Relaxed structures: MnTe

In MnTe, every Mn atom was replaced by Zn, Ge or Cd. Each began in the structure of MnTe, and the atoms and the lattice relaxed within its symmetry.

GeTe (Fm-3m), held on the lattice of MnTe, relaxed in PBEsol:
{"group": "Fm-3m", "cell": {"a": 5.589}, "sites": [["Ge", "4a", 0, 0, 0], ["Te", "4b", 0, 0, 0.5]]}
